Relaxed structures: Nb3Cr5N4

In Nb3Cr5N4, one Cr atom in 20 (site 2 of 5) was replaced by Ti, V or Fe. All runs used one cell of 48 atoms, in which the atoms and the lattice relaxed.

Nb3Cr5N4 (P4mm), spin-polarized, relaxed in r2SCAN (doubtful):
{"group": "P4mm", "cell": {"a": 3.012, "c": 14.663}, "sites": [["Cr", "1a", 0, 0, 0.2059], ["Cr", "1a", 0, 0, 0.7121], ["Cr", "1b", 0.5, 0.5, 0.116], ["Cr", "1b", 0.5, 0.5, 0.6227], ["Cr", "1b", 0.5, 0.5, 0.8329], ["N", "1a", 0, 0, 0.3453], ["N", "1a", 0, 0, 0.8432], ["N", "1b", 0.5, 0.5, 0.4831], ["N", "1b", 0.5, 0.5, 0.9768], ["Nb", "1a", 0, 0, 0.5028], ["Nb", "1a", 0, 0, 0.9943], ["Nb", "1b", 0.5, 0.5, 0.325]]}

Nb3Cr5N4 (P4mm), spin-polarized, relaxed in PBEsol (doubtful):
{"group": "P4mm", "cell": {"a": 2.975, "c": 14.364}, "sites": [["Cr", "1a", 0, 0, 0.2041], ["Cr", "1a", 0, 0, 0.712], ["Cr", "1b", 0.5, 0.5, 0.1173], ["Cr", "1b", 0.5, 0.5, 0.6259], ["Cr", "1b", 0.5, 0.5, 0.8303], ["N", "1a", 0, 0, 0.3443], ["N", "1a", 0, 0, 0.8413], ["N", "1b", 0.5, 0.5, 0.4851], ["N", "1b", 0.5, 0.5, 0.9772], ["Nb", "1a", 0, 0, 0.504], ["Nb", "1a", 0, 0, 0.9932], ["Nb", "1b", 0.5, 0.5, 0.3254]]}

Ti substituting for Cr (site 2 of 5) in Nb3Cr5N4 (P4mm), 1 in 20, spin-polarized, relaxed in r2SCAN (doubtful):
{"group": "I4mm", "cell": {"a": 6.038, "c": 29.349}, "sites": [["Cr", "2a", 0, 0, 0.0839], ["Cr", "2a", 0, 0, 0.1887], ["Cr", "2a", 0, 0, 0.5833], ["Cr", "2a", 0, 0, 0.6888], ["Cr", "2a", 0, 0, 0.942], ["Cr", "4b", 0, 0.5, 0.0835], ["Cr", "4b", 0, 0.5, 0.1888], ["Cr", "4b", 0, 0.5, 0.4415], ["Cr", "8c", 0.2446, 0.2446, 0.8969], ["Cr", "8c", 0.2495, 0.2495, 0.6442], ["N", "2a", 0, 0, 0.0119], ["N", "2a", 0, 0, 0.2582], ["N", "2a", 0, 0, 0.5123], ["N", "2a", 0, 0, 0.7584], ["N", "4b", 0, 0.5, 0.0116], ["N", "4b", 0, 0.5, 0.2584], ["N", "8c", 0.2497, 0.2497, 0.3273], ["N", "8c", 0.2498, 0.2498, 0.0787], ["Nb", "2a", 0, 0, 0.3373], ["Nb", "2a", 0, 0, 0.8374], ["Nb", "4b", 0, 0.5, 0.3376], ["Nb", "8c", 0.2491, 0.2491, 0.0031], ["Nb", "8c", 0.25, 0.25, 0.7487], ["Ti", "2a", 0, 0, 0.4392]]}

Ti substituting for Cr (site 2 of 5) in Nb3Cr5N4 (P4mm), 1 in 20, spin-polarized, relaxed in PBEsol (doubtful):
{"group": "I4mm", "cell": {"a": 5.966, "c": 28.777}, "sites": [["Cr", "2a", 0, 0, 0.0854], ["Cr", "2a", 0, 0, 0.187], ["Cr", "2a", 0, 0, 0.5845], ["Cr", "2a", 0, 0, 0.687], ["Cr", "2a", 0, 0, 0.9421], ["Cr", "4b", 0, 0.5, 0.0849], ["Cr", "4b", 0, 0.5, 0.187], ["Cr", "4b", 0, 0.5, 0.441], ["Cr", "8c", 0.244, 0.244, 0.8975], ["Cr", "8c", 0.2497, 0.2497, 0.6442], ["N", "2a", 0, 0, 0.0124], ["N", "2a", 0, 0, 0.257], ["N", "2a", 0, 0, 0.5126], ["N", "2a", 0, 0, 0.7571], ["N", "4b", 0, 0.5, 0.0114], ["N", "4b", 0, 0.5, 0.2571], ["N", "8c", 0.2498, 0.2498, 0.0799], ["N", "8c", 0.25, 0.25, 0.8275], ["Nb", "2a", 0, 0, 0.3367], ["Nb", "2a", 0, 0, 0.8371], ["Nb", "4b", 0, 0.5, 0.3372], ["Nb", "8c", 0.2486, 0.2486, 0.004], ["Nb", "8c", 0.2499, 0.2499, 0.7481], ["Ti", "2a", 0, 0, 0.4393]]}

V substituting for Cr (site 2 of 5) in Nb3Cr5N4 (P4mm), 1 in 20, spin-polarized, relaxed in r2SCAN (doubtful):
{"group": "I4mm", "cell": {"a": 6.028, "c": 29.332}, "sites": [["Cr", "2a", 0, 0, 0.0836], ["Cr", "2a", 0, 0, 0.1886], ["Cr", "2a", 0, 0, 0.5834], ["Cr", "2a", 0, 0, 0.6887], ["Cr", "2a", 0, 0, 0.9418], ["Cr", "4b", 0, 0.5, 0.0834], ["Cr", "4b", 0, 0.5, 0.1887], ["Cr", "4b", 0, 0.5, 0.4417], ["Cr", "8c", 0.2486, 0.2486, 0.8972], ["Cr", "8c", 0.2496, 0.2496, 0.6441], ["N", "2a", 0, 0, 0.0115], ["N", "2a", 0, 0, 0.2583], ["N", "2a", 0, 0, 0.5121], ["N", "2a", 0, 0, 0.7585], ["N", "4b", 0, 0.5, 0.0115], ["N", "4b", 0, 0.5, 0.2585], ["N", "8c", 0.2498, 0.2498, 0.0785], ["N", "8c", 0.25, 0.25, 0.3274], ["Nb", "2a", 0, 0, 0.3373], ["Nb", "2a", 0, 0, 0.8376], ["Nb", "4b", 0, 0.5, 0.3377], ["Nb", "8c", 0.2498, 0.2498, 0.5028], ["Nb", "8c", 0.25, 0.25, 0.7486], ["V", "2a", 0, 0, 0.4407]]}

V substituting for Cr (site 2 of 5) in Nb3Cr5N4 (P4mm), 1 in 20, spin-polarized, relaxed in PBEsol (doubtful):
{"group": "I4mm", "cell": {"a": 5.955, "c": 28.763}, "sites": [["Cr", "2a", 0, 0, 0.0852], ["Cr", "2a", 0, 0, 0.187], ["Cr", "2a", 0, 0, 0.5847], ["Cr", "2a", 0, 0, 0.6871], ["Cr", "2a", 0, 0, 0.9417], ["Cr", "4b", 0, 0.5, 0.0849], ["Cr", "4b", 0, 0.5, 0.187], ["Cr", "4b", 0, 0.5, 0.4413], ["Cr", "8c", 0.2481, 0.2481, 0.8978], ["Cr", "8c", 0.2498, 0.2498, 0.6441], ["N", "2a", 0, 0, 0.0118], ["N", "2a", 0, 0, 0.2572], ["N", "2a", 0, 0, 0.512], ["N", "2a", 0, 0, 0.7574], ["N", "4b", 0, 0.5, 0.0114], ["N", "4b", 0, 0.5, 0.2573], ["N", "8c", 0.2499, 0.2499, 0.0796], ["N", "8c", 0.2499, 0.2499, 0.8276], ["Nb", "2a", 0, 0, 0.337], ["Nb", "2a", 0, 0, 0.8374], ["Nb", "4b", 0, 0.5, 0.3373], ["Nb", "8c", 0.2496, 0.2496, 0.0035], ["Nb", "8c", 0.25, 0.25, 0.748], ["V", "2a", 0, 0, 0.4404]]}

Fe substituting for Cr (site 2 of 5) in Nb3Cr5N4 (P4mm), 1 in 20, spin-polarized, relaxed in r2SCAN (doubtful):
{"group": "I4mm", "cell": {"a": 6.023, "c": 29.274}, "sites": [["Cr", "2a", 0, 0, 0.0827], ["Cr", "2a", 0, 0, 0.1887], ["Cr", "2a", 0, 0, 0.5833], ["Cr", "2a", 0, 0, 0.6887], ["Cr", "2a", 0, 0, 0.9407], ["Cr", "4b", 0, 0.5, 0.0836], ["Cr", "4b", 0, 0.5, 0.1887], ["Cr", "4b", 0, 0.5, 0.4414], ["Cr", "8c", 0.2492, 0.2492, 0.8975], ["Cr", "8c", 0.2499, 0.2499, 0.644], ["Fe", "2a", 0, 0, 0.4425], ["N", "2a", 0, 0, 0.0102], ["N", "2a", 0, 0, 0.2588], ["N", "2a", 0, 0, 0.5128], ["N", "2a", 0, 0, 0.7586], ["N", "4b", 0, 0.5, 0.0113], ["N", "4b", 0, 0.5, 0.2586], ["N", "8c", 0.2489, 0.2489, 0.0783], ["N", "8c", 0.2495, 0.2495, 0.3277], ["Nb", "2a", 0, 0, 0.3385], ["Nb", "2a", 0, 0, 0.8374], ["Nb", "4b", 0, 0.5, 0.3378], ["Nb", "8c", 0.2475, 0.2475, 0.5024], ["Nb", "8c", 0.2497, 0.2497, 0.2487]]}

Fe substituting for Cr (site 2 of 5) in Nb3Cr5N4 (P4mm), 1 in 20, spin-polarized, relaxed in PBEsol (doubtful):
{"group": "I4mm", "cell": {"a": 5.955, "c": 28.66}, "sites": [["Cr", "2a", 0, 0, 0.0842], ["Cr", "2a", 0, 0, 0.1872], ["Cr", "2a", 0, 0, 0.5849], ["Cr", "2a", 0, 0, 0.687], ["Cr", "2a", 0, 0, 0.9405], ["Cr", "4b", 0, 0.5, 0.0847], ["Cr", "4b", 0, 0.5, 0.187], ["Cr", "4b", 0, 0.5, 0.441], ["Cr", "8c", 0.2483, 0.2483, 0.898], ["Cr", "8c", 0.2497, 0.2497, 0.144], ["Fe", "2a", 0, 0, 0.4434], ["N", "2a", 0, 0, 0.0106], ["N", "2a", 0, 0, 0.258], ["N", "2a", 0, 0, 0.511], ["N", "2a", 0, 0, 0.7572], ["N", "4b", 0, 0.5, 0.0108], ["N", "4b", 0, 0.5, 0.2574], ["N", "8c", 0.2494, 0.2494, 0.3281], ["N", "8c", 0.25, 0.25, 0.0792], ["Nb", "2a", 0, 0, 0.3384], ["Nb", "2a", 0, 0, 0.8367], ["Nb", "4b", 0, 0.5, 0.3372], ["Nb", "8c", 0.2494, 0.2494, 0.5036], ["Nb", "8c", 0.2497, 0.2497, 0.2481]]}
